Relaxed structures from a DFT study of S on O's site in Al2O3 (R-3c)

They can include metastable forms and reference structures, such as a clean host or a free molecule. Learned potentials proposed many of the starting structures, and made any amorphous part.

A periodic cell (Al32O47S), relaxed in r2SCAN:
80
Lattice="-4.7595 -8.2436 0 -9.5189 0 0 -4.7595 -2.7479 -8.6638" pbc="T T T"
Al -14.254 -8.224 -8.435
Al -9.527 -8.221 -8.434
Al -11.905 -4.102 -8.407
Al -7.158 -4.117 -8.448
O -13.356 -9.605 -7.589
O -8.594 -9.573 -7.646
O -15.912 -8.257 -7.635
O -11.174 -8.349 -7.59
O -13.543 -6.747 -7.575
O -8.796 -6.736 -7.59
O -10.988 -5.477 -7.56
O -6.22 -5.465 -7.595
O -13.582 -4.233 -7.621
O -8.793 -4.229 -7.587
O -11.117 -2.583 -7.648
O -6.45 -2.627 -7.611
Al -4.831 -2.709 -6.832
Al -11.898 -6.874 -6.734
Al -7.142 -6.785 -6.747
Al -9.506 -2.75 -6.744
Al -16.514 -9.399 -6.382
Al -11.923 -9.61 -6.257
Al -9.514 -5.509 -6.26
Al -14.264 -5.47 -6.244
O -14.938 -9.694 -5.453
O -10.297 -9.716 -5.425
O -12.63 -8.146 -5.41
O -7.86 -8.067 -5.448
O -15.193 -6.857 -5.42
O -10.434 -6.885 -5.412
O -12.619 -5.675 -5.384
O -7.87 -5.596 -5.422
O -10.177 -4.048 -5.38
O -5.538 -4.027 -5.408
S -12.692 -2.749 -5.416
O -8.056 -2.749 -5.416
Al -9.505 -8.272 -4.588
Al -14.274 -8.233 -4.572
Al -7.163 -4.132 -4.575
Al -11.752 -4.343 -4.452
Al -11.903 -6.957 -4.085
Al -7.139 -6.867 -4.098
Al -9.506 -2.747 -4.089
Al -4.832 -2.788 -4.001
O -6.229 -8.265 -3.273
O -8.784 -6.994 -3.258
O -10.98 -8.276 -3.237
O -13.556 -7.005 -3.242
O -11.153 -5.485 -3.196
O -6.414 -5.393 -3.242
O -3.835 -4.168 -3.187
O -8.597 -4.136 -3.243
O -11.116 -2.914 -3.184
O -6.45 -2.872 -3.222
O -8.794 -1.269 -3.245
O -4.062 -1.265 -3.211
Al -9.495 -5.517 -2.397
Al -4.767 -5.52 -2.398
Al -7.158 -1.382 -2.384
Al -2.385 -1.396 -2.424
Al -14.296 -8.256 -1.932
Al -9.524 -8.252 -1.923
Al -11.907 -4.12 -1.876
Al -7.146 -4.124 -1.918
O -12.641 -8.361 -1.093
O -7.873 -8.353 -1.092
O -10.237 -6.757 -1.089
O -5.502 -6.764 -1.097
O -12.824 -5.497 -1.084
O -8.057 -5.497 -1.084
O -10.237 -4.237 -1.08
O -5.502 -4.23 -1.071
O -7.873 -2.641 -1.077
O -3.122 -2.633 -1.076
O -10.455 -1.371 -1.092
O -5.696 -1.379 -1.077
Al -11.907 -6.874 -0.294
Al -7.146 -6.869 -0.252
Al -9.524 -2.741 -0.246
Al -4.777 -2.738 -0.236

A periodic cell (Al32O47S, charge +2), relaxed in r2SCAN:
80
Lattice="-4.7595 -8.2436 0 -9.5189 0 0 -4.7595 -2.7479 -8.6638" pbc="T T T"
Al -14.256 -8.196 -8.429
Al -9.547 -8.209 -8.427
Al -11.918 -4.095 -8.385
Al -7.17 -4.116 -8.433
O -15.918 -8.222 -7.651
O -13.377 -9.605 -7.604
O -8.599 -9.566 -7.609
O -11.192 -8.34 -7.592
O -13.547 -6.714 -7.569
O -8.803 -6.719 -7.606
O -10.988 -5.463 -7.574
O -6.213 -5.442 -7.589
O -8.806 -4.213 -7.595
O -11.177 -2.58 -7.559
O -6.477 -2.618 -7.628
O -13.538 -4.146 -7.488
Al -7.156 -6.757 -6.756
Al -4.876 -2.655 -6.817
Al -11.903 -6.853 -6.742
Al -9.511 -2.744 -6.731
Al -16.472 -9.345 -6.423
Al -11.959 -9.598 -6.274
Al -9.539 -5.488 -6.284
Al -14.267 -5.477 -6.235
O -14.933 -9.672 -5.452
O -7.865 -8.059 -5.477
O -10.319 -9.739 -5.446
O -12.623 -8.126 -5.403
O -15.201 -6.85 -5.412
O -10.453 -6.864 -5.425
O -12.619 -5.618 -5.383
O -7.907 -5.612 -5.427
O -10.234 -4.026 -5.391
O -5.567 -4.032 -5.408
O -8.073 -2.755 -5.417
S -12.663 -2.501 -5.135
Al -9.534 -8.242 -4.677
Al -14.266 -8.222 -4.563
Al -7.242 -4.173 -4.58
Al -11.75 -4.352 -4.414
Al -11.889 -6.97 -4.08
Al -7.133 -6.892 -4.096
Al -9.49 -2.74 -4.082
Al -4.996 -3.008 -4.026
O -3.733 -1.625 -3.746
O -10.885 -8.34 -3.251
O -6.216 -8.28 -3.269
O -8.79 -7.095 -3.248
O -13.534 -7.014 -3.231
O -11.15 -5.506 -3.189
O -6.427 -5.4 -3.249
O -8.611 -4.158 -3.25
O -3.847 -4.199 -3.213
O -11.072 -2.947 -3.152
O -6.502 -2.885 -3.197
O -8.78 -1.266 -3.234
Al -9.498 -5.514 -2.397
Al -4.78 -5.544 -2.386
Al -7.156 -1.386 -2.369
Al -2.272 -1.426 -2.381
Al -14.27 -8.248 -1.924
Al -7.164 -4.129 -1.896
Al -9.587 -8.145 -1.824
Al -11.898 -4.137 -1.845
O -7.9 -8.394 -1.163
O -12.613 -8.357 -1.081
O -5.503 -6.772 -1.092
O -10.279 -6.721 -1.051
O -12.847 -5.491 -1.078
O -8.076 -5.513 -1.095
O -10.229 -4.229 -1.071
O -5.51 -4.229 -1.083
O -3.124 -2.622 -1.114
O -10.43 -1.356 -1.061
O -5.652 -1.367 -1.115
O -7.878 -2.62 -1.043
Al -7.153 -6.875 -0.266
Al -11.946 -6.85 -0.282
Al -9.529 -2.74 -0.228
Al -4.778 -2.742 -0.247

A periodic cell (Al32O47S, charge +4), relaxed in r2SCAN:
80
Lattice="-4.7595 -8.2436 0 -9.5189 0 0 -4.7595 -2.7479 -8.6638" pbc="T T T"
Al -14.27 -8.223 -8.446
Al -9.533 -8.243 -8.398
Al -11.903 -4.119 -8.391
Al -7.14 -4.114 -8.449
O -15.931 -8.3 -7.656
O -8.775 -4.226 -7.673
O -13.374 -9.583 -7.585
O -11.166 -8.339 -7.56
O -8.744 -6.761 -7.635
O -13.577 -6.739 -7.611
O -6.198 -5.444 -7.587
O -6.48 -2.61 -7.611
O -8.583 -9.634 -7.527
O -10.973 -5.487 -7.547
O -13.52 -4.179 -7.497
O -11.198 -2.623 -7.525
Al -4.894 -2.726 -6.867
Al -11.957 -6.898 -6.799
Al -7.078 -6.831 -6.768
Al -9.481 -2.744 -6.811
Al -16.559 -9.442 -6.404
Al -9.328 -5.503 -6.449
Al -11.915 -9.588 -6.271
Al -14.287 -5.473 -6.258
O -7.804 -5.605 -5.467
O -9.994 -4.026 -5.501
O -15.047 -9.762 -5.421
O -10.195 -9.679 -5.442
O -12.643 -8.172 -5.383
O -7.864 -8.129 -5.443
O -15.199 -6.869 -5.438
O -10.436 -6.705 -5.389
O -12.695 -5.763 -5.421
O -5.401 -3.895 -5.395
O -8 -2.721 -5.433
Al -11.208 -5.051 -4.925
Al -14.351 -8.251 -4.577
Al -9.493 -8.155 -4.58
Al -7.146 -4.137 -4.59
S -12.33 -3.253 -4.383
Al -9.391 -2.714 -4.16
Al -7.14 -6.847 -4.109
Al -12.057 -7.074 -3.981
Al -5.058 -2.541 -4.025
O -6.26 -8.222 -3.253
O -8.802 -6.958 -3.276
O -6.414 -5.345 -3.281
O -8.645 -4.123 -3.268
O -3.863 -3.869 -3.305
O -11.239 -2.734 -3.314
O -4.07 -1.219 -3.251
O -10.995 -8.284 -3.244
O -13.639 -6.98 -3.212
O -11.211 -5.447 -3.201
O -6.548 -2.835 -3.214
O -8.836 -1.244 -3.243
Al -9.498 -5.508 -2.388
Al -4.876 -5.571 -2.337
Al -7.216 -1.362 -2.337
Al -2.447 -1.239 -2.341
Al -14.325 -8.247 -1.91
Al -9.567 -8.221 -1.914
Al -7.192 -4.096 -1.913
Al -11.894 -4.178 -1.795
O -12.665 -8.347 -1.074
O -7.914 -8.328 -1.086
O -10.268 -6.747 -1.085
O -12.878 -5.511 -1.112
O -8.073 -5.481 -1.093
O -10.249 -4.21 -1.119
O -5.494 -4.223 -1.133
O -3.106 -2.639 -1.135
O -10.473 -1.369 -1.091
O -5.719 -1.357 -1.08
O -5.524 -6.765 -1.043
O -7.896 -2.617 -1.047
Al -11.914 -6.882 -0.292
Al -4.772 -2.731 -0.33
Al -7.184 -6.853 -0.249
Al -9.532 -2.738 -0.24

A periodic cell (Al32O47S, charge +1, atomic moments summing to 0.8 μB), relaxed in r2SCAN:
80
Lattice="-4.7595 -8.2436 0 -9.5189 0 0 -4.7595 -2.7479 -8.6638" pbc="T T T"
Al -7.165 -4.117 -8.451
Al -14.254 -8.215 -8.436
Al -9.536 -8.219 -8.431
Al -11.9 -4.105 -8.413
O -15.914 -8.236 -7.653
O -13.369 -9.602 -7.59
O -8.595 -9.576 -7.624
O -11.183 -8.348 -7.587
O -13.547 -6.725 -7.574
O -8.796 -6.736 -7.593
O -10.987 -5.474 -7.564
O -6.205 -5.444 -7.587
O -8.797 -4.229 -7.59
O -11.137 -2.59 -7.614
O -6.476 -2.623 -7.618
O -13.543 -4.174 -7.53
Al -7.143 -6.768 -6.753
Al -4.883 -2.668 -6.828
Al -11.898 -6.866 -6.737
Al -9.498 -2.755 -6.74
Al -16.485 -9.364 -6.403
Al -11.943 -9.599 -6.261
Al -9.519 -5.512 -6.268
Al -14.268 -5.47 -6.228
O -14.941 -9.69 -5.453
O -7.859 -8.084 -5.452
O -10.293 -9.73 -5.436
O -12.635 -8.137 -5.408
O -15.199 -6.857 -5.42
O -10.44 -6.883 -5.411
O -12.618 -5.655 -5.379
O -7.877 -5.604 -5.423
O -10.184 -4.051 -5.378
O -5.536 -4.012 -5.396
S -12.636 -2.745 -5.419
O -8.061 -2.749 -5.415
Al -9.509 -8.272 -4.605
Al -14.278 -8.229 -4.563
Al -7.185 -4.142 -4.572
Al -11.728 -4.373 -4.426
Al -11.903 -6.972 -4.078
Al -7.14 -6.874 -4.094
Al -9.5 -2.742 -4.088
Al -4.885 -2.832 -4.004
O -6.229 -8.267 -3.269
O -8.788 -7.018 -3.256
O -4.022 -1.328 -3.305
O -10.964 -8.297 -3.245
O -13.555 -7.005 -3.239
O -11.156 -5.505 -3.177
O -6.422 -5.392 -3.245
O -3.835 -4.164 -3.209
O -8.609 -4.14 -3.242
O -11.133 -2.913 -3.211
O -6.477 -2.875 -3.213
O -8.797 -1.268 -3.24
Al -9.495 -5.526 -2.394
Al -4.776 -5.522 -2.4
Al -7.165 -1.38 -2.382
Al -2.377 -1.395 -2.419
Al -14.296 -8.253 -1.927
Al -9.533 -8.244 -1.925
Al -11.914 -4.125 -1.864
Al -7.156 -4.123 -1.909
O -12.638 -8.362 -1.086
O -7.883 -8.365 -1.113
O -10.243 -6.762 -1.078
O -5.505 -6.764 -1.093
O -12.838 -5.496 -1.084
O -8.067 -5.498 -1.084
O -10.241 -4.231 -1.087
O -5.505 -4.228 -1.076
O -7.881 -2.63 -1.056
O -3.12 -2.632 -1.082
O -10.447 -1.369 -1.078
O -5.686 -1.377 -1.089
Al -11.916 -6.868 -0.303
Al -7.156 -6.871 -0.26
Al -9.533 -2.747 -0.243
Al -4.776 -2.74 -0.24

A periodic cell (Al32O47S, charge +3, atomic moments summing to 0.8 μB), relaxed in r2SCAN:
80
Lattice="-4.7595 -8.2436 0 -9.5189 0 0 -4.7595 -2.7479 -8.6638" pbc="T T T"
Al -14.281 -8.234 -8.456
Al -7.14 -4.119 -8.451
Al -9.525 -8.248 -8.408
Al -11.911 -4.115 -8.396
O -8.771 -4.235 -7.655
O -13.36 -9.587 -7.596
O -15.927 -8.306 -7.639
O -8.755 -6.761 -7.616
O -13.582 -6.745 -7.629
O -6.195 -5.45 -7.591
O -6.47 -2.619 -7.61
O -8.58 -9.639 -7.52
O -11.157 -8.352 -7.548
O -10.988 -5.472 -7.521
O -13.514 -4.167 -7.476
O -11.169 -2.621 -7.545
Al -11.956 -6.904 -6.79
Al -7.088 -6.834 -6.764
Al -9.46 -2.745 -6.811
Al -4.895 -2.722 -6.834
Al -16.552 -9.459 -6.38
Al -9.352 -5.521 -6.404
Al -11.891 -9.599 -6.255
Al -14.296 -5.473 -6.265
O -14.962 -9.724 -5.456
O -7.803 -5.606 -5.457
O -9.97 -4.034 -5.482
O -10.18 -9.735 -5.41
O -12.625 -8.176 -5.388
O -7.867 -8.122 -5.435
O -15.2 -6.87 -5.437
O -10.461 -6.715 -5.378
O -12.717 -5.774 -5.432
O -5.412 -3.942 -5.381
O -7.985 -2.73 -5.433
Al -11.322 -4.919 -4.943
S -12.262 -2.947 -4.721
Al -14.32 -8.23 -4.571
Al -9.506 -8.203 -4.566
Al -7.133 -4.136 -4.576
Al -9.382 -2.708 -4.163
Al -7.152 -6.853 -4.103
Al -12.014 -7.04 -4.01
Al -4.936 -2.699 -3.945
O -11.27 -2.691 -3.416
O -6.251 -8.224 -3.259
O -8.816 -6.963 -3.272
O -6.446 -5.365 -3.256
O -8.642 -4.112 -3.262
O -10.995 -8.276 -3.238
O -13.613 -6.992 -3.219
O -11.225 -5.414 -3.246
O -6.521 -2.846 -3.207
O -8.823 -1.249 -3.24
O -4.073 -1.231 -3.22
O -3.99 -4.032 -3.065
Al -9.529 -5.492 -2.406
Al -4.85 -5.536 -2.372
Al -7.196 -1.367 -2.35
Al -2.442 -1.25 -2.345
Al -14.312 -8.238 -1.913
Al -9.564 -8.221 -1.911
Al -11.988 -4.167 -1.907
Al -7.19 -4.103 -1.908
O -10.302 -4.203 -1.165
O -12.659 -8.353 -1.067
O -7.907 -8.323 -1.083
O -5.522 -6.761 -1.056
O -10.276 -6.743 -1.093
O -12.871 -5.526 -1.076
O -8.094 -5.478 -1.091
O -5.534 -4.228 -1.058
O -3.098 -2.618 -1.119
O -10.466 -1.367 -1.101
O -5.714 -1.363 -1.072
O -7.904 -2.618 -1.047
Al -11.917 -6.877 -0.282
Al -7.178 -6.847 -0.25
Al -9.555 -2.763 -0.272
Al -4.765 -2.732 -0.306

A periodic cell (Al32O47S, charge +3, atomic moments summing to 0.8 μB), relaxed in r2SCAN:
80
Lattice="-4.7595 -8.2436 0 -9.5189 0 0 -4.7595 -2.7479 -8.6638" pbc="T T T"
Al -14.245 -8.253 -8.431
Al -9.514 -8.154 -8.408
Al -11.832 -4.183 -8.406
Al -7.2 -4.138 -8.384
Al -4.731 -2.731 -8.244
O -8.544 -9.528 -7.684
O -13.522 -4.308 -7.701
O -13.358 -9.63 -7.569
O -11.139 -8.389 -7.568
O -15.905 -8.282 -7.638
O -13.522 -6.787 -7.599
O -8.774 -6.724 -7.569
O -10.964 -5.531 -7.564
O -6.197 -5.483 -7.603
O -8.821 -4.23 -7.558
O -6.406 -2.66 -7.598
O -11.219 -2.628 -7.551
Al -7.134 -6.809 -6.753
Al -11.875 -6.915 -6.729
Al -9.525 -2.749 -6.726
Al -16.57 -9.449 -6.43
Al -14.243 -5.582 -6.338
Al -11.846 -9.67 -6.248
Al -9.532 -5.494 -6.226
S -4.179 -2.971 -5.658
O -15.051 -9.736 -5.445
O -12.613 -8.156 -5.421
O -7.882 -8.178 -5.432
O -15.211 -6.877 -5.446
O -10.439 -6.876 -5.389
O -12.635 -5.632 -5.418
O -7.847 -5.603 -5.411
O -5.381 -4.098 -5.394
O -10.298 -4.009 -5.397
O -8.063 -2.77 -5.412
O -10.355 -9.692 -5.163
Al -14.279 -8.252 -4.666
Al -9.502 -8.201 -4.531
Al -11.871 -4.25 -4.476
Al -7.192 -4.122 -4.522
Al -11.899 -6.918 -4.084
Al -7.133 -6.865 -4.093
Al -9.547 -2.763 -4.098
Al -4.819 -2.657 -3.606
O -6.227 -8.248 -3.271
O -13.566 -6.974 -3.272
O -11.216 -2.838 -3.263
O -8.806 -1.266 -3.277
O -11.01 -8.239 -3.16
O -8.786 -6.972 -3.249
O -11.189 -5.416 -3.222
O -6.397 -5.394 -3.231
O -8.621 -4.131 -3.247
O -3.84 -4.106 -3.179
O -6.481 -2.897 -3.183
O -4.006 -1.193 -3.161
Al -9.523 -5.501 -2.418
Al -4.743 -5.5 -2.402
Al -7.192 -1.385 -2.385
Al -2.37 -1.336 -2.366
Al -14.294 -8.235 -2.127
Al -9.521 -8.217 -1.882
Al -7.159 -4.151 -1.891
Al -11.891 -4.108 -1.888
O -7.867 -8.355 -1.057
O -10.239 -6.752 -1.068
O -12.836 -5.472 -1.111
O -8.059 -5.511 -1.078
O -5.488 -4.25 -1.071
O -10.238 -4.232 -1.112
O -7.859 -2.643 -1.101
O -3.097 -2.615 -1.064
O -5.698 -1.376 -1.066
O -12.754 -8.328 -1.003
O -5.452 -6.884 -0.986
O -10.368 -1.29 -1.024
Al -11.878 -6.802 -0.318
Al -9.496 -2.806 -0.284
Al -7.189 -6.868 -0.217
Al -4.756 -2.746 -0.202

A periodic cell (Al32O47S, charge +3, atomic moments summing to 0.8 μB), relaxed in r2SCAN:
80
Lattice="-4.7595 -8.2436 0 -9.5189 0 0 -4.7595 -2.7479 -8.6638" pbc="T T T"
Al -9.554 -8.172 -8.452
Al -11.801 -4.119 -8.517
Al -7.158 -4.094 -8.463
Al -14.261 -8.22 -8.421
O -13.385 -9.579 -7.563
O -8.595 -9.519 -7.619
O -11.186 -8.334 -7.574
O -15.922 -8.217 -7.644
O -8.78 -6.709 -7.598
O -13.552 -6.64 -7.582
O -10.981 -5.451 -7.563
O -6.122 -5.379 -7.573
O -8.784 -4.215 -7.593
O -11.112 -2.602 -7.609
O -6.506 -2.595 -7.625
O -13.265 -3.893 -7.184
Al -7.134 -6.729 -6.757
Al -4.988 -2.47 -6.828
Al -11.892 -6.843 -6.733
Al -9.459 -2.754 -6.716
Al -16.544 -9.291 -6.389
Al -9.507 -5.512 -6.263
Al -11.985 -9.554 -6.247
Al -14.291 -5.517 -6.157
S -12.522 -3.099 -5.913
O -15.042 -9.722 -5.437
O -10.267 -9.712 -5.418
O -12.671 -8.129 -5.399
O -7.883 -8.081 -5.429
O -15.22 -6.872 -5.408
O -10.448 -6.874 -5.413
O -12.628 -5.674 -5.358
O -7.85 -5.581 -5.43
O -10.168 -4.063 -5.358
O -5.464 -3.949 -5.394
O -8.065 -2.721 -5.401
Al -9.514 -8.234 -4.579
Al -7.179 -4.118 -4.554
Al -14.306 -8.243 -4.539
Al -11.722 -4.395 -4.384
Al -11.92 -6.978 -4.072
Al -7.148 -6.865 -4.079
Al -9.51 -2.754 -4.073
Al -4.886 -2.792 -3.969
O -6.233 -8.257 -3.254
O -6.423 -5.372 -3.252
O -3.826 -4.134 -3.263
O -11.182 -2.909 -3.275
O -4.01 -1.329 -3.34
O -10.968 -8.29 -3.244
O -13.564 -7.002 -3.226
O -8.793 -7.005 -3.244
O -11.167 -5.515 -3.163
O -8.613 -4.128 -3.219
O -6.487 -2.861 -3.209
O -8.82 -1.268 -3.238
Al -9.502 -5.53 -2.393
Al -4.783 -5.51 -2.416
Al -7.182 -1.361 -2.42
Al -2.394 -1.384 -2.442
Al -14.303 -8.23 -1.918
Al -9.526 -8.237 -1.927
Al -11.938 -4.119 -1.879
Al -7.16 -4.114 -1.902
O -12.638 -8.359 -1.053
O -7.877 -8.36 -1.117
O -5.512 -6.744 -1.081
O -12.864 -5.468 -1.102
O -8.085 -5.476 -1.067
O -10.279 -4.271 -1.109
O -5.505 -4.202 -1.084
O -3.092 -2.622 -1.085
O -10.414 -1.366 -1.053
O -5.669 -1.381 -1.106
O -10.252 -6.781 -1.049
O -7.909 -2.596 -1.022
Al -7.169 -6.852 -0.272
Al -11.94 -6.819 -0.335
Al -9.594 -2.838 -0.345
Al -4.741 -2.732 -0.241

A periodic cell (Al32O47S, charge +2), relaxed in r2SCAN:
80
Lattice="-4.7595 -8.2436 0 -9.5189 0 0 -4.7595 -2.7479 -8.6638" pbc="T T T"
Al -9.597 -8.218 -8.467
Al -11.964 -4.251 -8.487
Al -7.185 -4.134 -8.472
Al -14.287 -8.266 -8.419
O -8.7 -9.599 -7.756
O -13.612 -4.278 -7.65
O -13.406 -9.653 -7.571
O -11.212 -8.378 -7.589
O -15.962 -8.325 -7.592
O -13.574 -6.784 -7.569
O -8.823 -6.753 -7.603
O -11.007 -5.53 -7.572
O -6.241 -5.474 -7.602
O -8.816 -4.249 -7.591
O -6.489 -2.645 -7.63
O -11.308 -2.855 -7.332
Al -4.861 -2.713 -6.921
Al -7.196 -6.738 -6.78
Al -11.918 -6.902 -6.731
Al -9.41 -2.811 -6.653
Al -11.897 -9.621 -6.264
Al -14.268 -5.516 -6.262
Al -9.535 -5.539 -6.26
Al -16.316 -9.114 -6.065
S -12.359 -2.822 -5.963
O -10.192 -9.784 -5.447
O -14.833 -9.71 -5.384
O -12.593 -8.164 -5.39
O -7.921 -8.013 -5.396
O -15.213 -6.926 -5.437
O -10.438 -6.901 -5.403
O -12.616 -5.664 -5.397
O -7.862 -5.59 -5.434
O -5.443 -4.003 -5.42
O -8.004 -2.762 -5.395
O -10.136 -4.074 -5.341
Al -9.53 -8.277 -4.566
Al -7.139 -4.15 -4.58
Al -14.202 -8.217 -4.505
Al -11.749 -4.329 -4.448
Al -11.877 -6.947 -4.082
Al -7.162 -6.858 -4.064
Al -9.469 -2.765 -4.027
Al -4.901 -2.79 -4.021
O -6.23 -8.272 -3.291
O -6.408 -5.385 -3.276
O -3.82 -4.114 -3.32
O -4.002 -1.344 -3.349
O -10.96 -8.303 -3.238
O -13.535 -6.998 -3.237
O -8.812 -7.012 -3.212
O -11.164 -5.477 -3.192
O -8.594 -4.161 -3.224
O -11.146 -2.906 -3.248
O -6.469 -2.877 -3.223
O -8.787 -1.266 -3.211
Al -9.518 -5.524 -2.379
Al -4.769 -5.503 -2.435
Al -7.163 -1.388 -2.39
Al -2.39 -1.397 -2.434
Al -14.306 -8.259 -1.902
Al -9.559 -8.244 -1.894
Al -7.173 -4.156 -1.921
Al -11.912 -4.11 -1.896
O -12.634 -8.38 -1.061
O -7.906 -8.385 -1.117
O -5.55 -6.762 -1.141
O -12.871 -5.454 -1.135
O -8.101 -5.529 -1.079
O -10.276 -4.27 -1.075
O -5.521 -4.23 -1.106
O -7.909 -2.679 -1.093
O -3.143 -2.644 -1.101
O -10.476 -1.392 -1.103
O -5.711 -1.385 -1.059
O -10.321 -6.815 -0.995
Al -7.18 -6.897 -0.269
Al -12.037 -6.815 -0.284
Al -9.569 -2.782 -0.258
Al -4.784 -2.76 -0.242

A periodic cell (Al76O113S), relaxed in r2SCAN:
190
Lattice="7.1392 9.6176 4.3319 11.8987 -1.3739 -4.3319 -4.7595 10.9915 -4.3319" pbc="T T T"
O 8.066 11.044 -7.66
O 7.835 8.126 -7.622
O 5.452 9.732 -7.609
Al 7.072 9.659 -6.834
Al 9.675 11.21 -6.378
Al 4.729 10.998 -6.257
Al 7.142 6.884 -6.241
O 11.254 10.923 -5.452
O 8.79 4.201 -5.407
O 6.217 5.493 -5.415
O 10.985 5.481 -5.414
O 4.016 6.746 -5.416
O 8.8 6.685 -5.38
O 6.356 8.331 -5.403
O 11.255 8.314 -5.378
O 1.645 8.353 -5.416
O 3.822 9.614 -5.416
S 8.725 9.616 -5.415
O 1.646 10.882 -5.414
O 6.355 10.898 -5.427
O 4.019 12.48 -5.415
O 8.802 12.548 -5.448
O 6.218 13.729 -5.414
O 10.988 13.758 -5.418
O 8.792 15.03 -5.422
Al 7.129 4.111 -4.575
Al 11.914 4.123 -4.576
Al -0.004 8.249 -4.573
Al 4.729 8.227 -4.575
Al 7.144 12.344 -4.587
Al 2.379 12.364 -4.568
Al 11.925 12.387 -4.568
Al 9.52 16.493 -4.568
Al 9.675 8.025 -4.453
Al 11.889 1.399 -4.118
Al 9.508 5.41 -4.081
Al 4.76 5.492 -4.095
Al -2.378 9.639 -4.082
Al 2.379 9.619 -4.094
Al 11.921 9.621 -4.086
Al 4.764 13.734 -4.088
Al 9.52 13.742 -4.097
Al 11.888 17.849 -4.104
Al 7.071 9.573 -3.996
O 10.239 1.262 -3.262
O 12.631 2.878 -3.264
O 5.681 4.117 -3.258
O 3.108 5.385 -3.258
O 0.73 6.981 -3.25
O 3.294 8.239 -3.254
O 0.737 9.504 -3.251
O -1.589 11.16 -3.319
O 10.439 12.349 -3.266
O 0.934 12.378 -3.26
O 7.868 13.626 -3.259
O -1.627 13.725 -3.301
O 10.247 15.222 -3.252
O 12.814 16.485 -3.25
O 10.245 17.748 -3.25
O 8.049 0 -3.249
O 7.866 2.849 -3.247
O 10.447 4.093 -3.242
O 7.865 5.358 -3.236
O 12.636 5.384 -3.248
O 10.27 6.884 -3.197
O 5.481 6.971 -3.239
O 8.066 8.189 -3.171
O 12.834 8.238 -3.237
O -1.46 8.261 -3.233
O 5.453 9.499 -3.221
O 10.309 9.45 -3.179
O 3.109 11.104 -3.249
O 7.835 11.107 -3.208
O 12.637 11.107 -3.249
O 5.675 12.364 -3.246
O 3.115 13.631 -3.247
O 12.632 13.629 -3.249
O 5.49 15.22 -3.244
O 15.01 15.227 -3.238
O 8.061 16.486 -3.243
Al 9.516 2.732 -2.4
Al 4.758 2.75 -2.423
Al 14.274 2.833 -2.416
Al 7.129 6.84 -2.382
Al -2.376 6.866 -2.401
Al 2.385 6.866 -2.412
Al 11.926 6.855 -2.377
Al 0.023 10.991 -2.412
Al 4.748 11.002 -2.393
Al 9.52 10.97 -2.416
Al 14.281 10.994 -2.405
Al 2.388 15.115 -2.403
Al 7.14 15.107 -2.409
Al 11.899 15.114 -2.408
Al 9.512 19.232 -2.406
Al 4.759 0.003 -1.928
Al 2.389 4.131 -1.942
Al 7.145 4.112 -1.926
Al 11.891 4.117 -1.92
Al 0.024 8.227 -1.933
Al 4.755 8.241 -1.917
Al 9.508 8.236 -1.865
Al 14.28 8.248 -1.927
Al 2.384 12.375 -1.926
Al 7.138 12.364 -1.924
Al 11.894 12.359 -1.928
Al 16.66 12.356 -1.931
Al 0.017 16.497 -1.926
Al 4.763 16.491 -1.916
Al 9.512 16.484 -1.928
O 4.033 1.506 -1.107
O 6.222 2.748 -1.087
O 1.462 2.765 -1.119
O -0.725 4.016 -1.092
O 4.045 4.027 -1.102
O 8.795 4.005 -1.079
O 1.661 5.61 -1.09
O 6.417 5.599 -1.078
O 11.181 5.592 -1.065
O 15.929 5.61 -1.084
O 3.841 6.87 -1.085
O 13.362 6.872 -1.076
O 1.669 8.126 -1.086
O 6.403 8.126 -1.069
O 11.172 8.114 -1.059
O 15.922 8.132 -1.089
O 4.028 9.73 -1.077
O 8.786 9.731 -1.069
O 13.546 9.728 -1.083
O 1.48 10.995 -1.083
O 6.21 10.992 -1.075
O 10.975 10.989 -1.082
O 15.731 10.988 -1.089
O 13.545 12.25 -1.084
O 4.031 12.258 -1.081
O 8.794 12.251 -1.087
O 11.168 13.845 -1.092
O 1.671 13.865 -1.081
O 6.411 13.851 -1.085
O 3.846 15.118 -1.076
O 8.594 15.111 -1.089
O 1.66 16.381 -1.08
O 6.412 16.377 -1.077
O 4.037 17.977 -1.079
O 6.216 19.238 -1.085
O 8.601 6.851 -1.048
Al 2.37 1.382 -0.302
Al 16.65 9.62 -0.253
Al 9.517 13.737 -0.252
Al 4.765 5.504 -0.244
Al 9.527 5.483 -0.226
Al 2.385 9.618 -0.239
Al 7.131 9.616 -0.236
Al 11.898 9.615 -0.24
Al 4.763 13.742 -0.241
Al 2.382 17.865 -0.241
Al 4.787 2.768 0.212
Al 2.384 6.883 0.232
Al 4.758 10.992 0.244
Al 9.518 10.994 0.237
Al 14.273 10.988 0.239
Al 2.391 15.121 0.247
Al 7.139 15.115 0.236
Al 7.148 6.867 0.254
Al 11.897 6.866 0.256
O 5.5 4.243 1.078
O 3.315 5.526 1.075
O 8.066 5.492 1.095
O 5.497 6.761 1.086
O 10.251 6.753 1.095
O 3.114 8.358 1.08
O 7.868 8.357 1.087
O 12.626 8.354 1.087
O 5.681 9.619 1.083
O 10.44 9.618 1.083
O 3.111 10.884 1.085
O 7.866 10.88 1.078
O 12.626 10.879 1.078
O 5.489 12.48 1.079
O 10.249 12.482 1.071
O 3.305 13.741 1.083
O 8.061 13.745 1.071
O 5.49 15.004 1.084
Al 4.76 8.247 1.922
Al 9.519 8.241 1.928
Al 7.144 12.37 1.91
Al 7.132 9.62 2.401
O 6.211 8.245 3.242
O 8.788 9.505 3.234
O 6.401 11.108 3.232
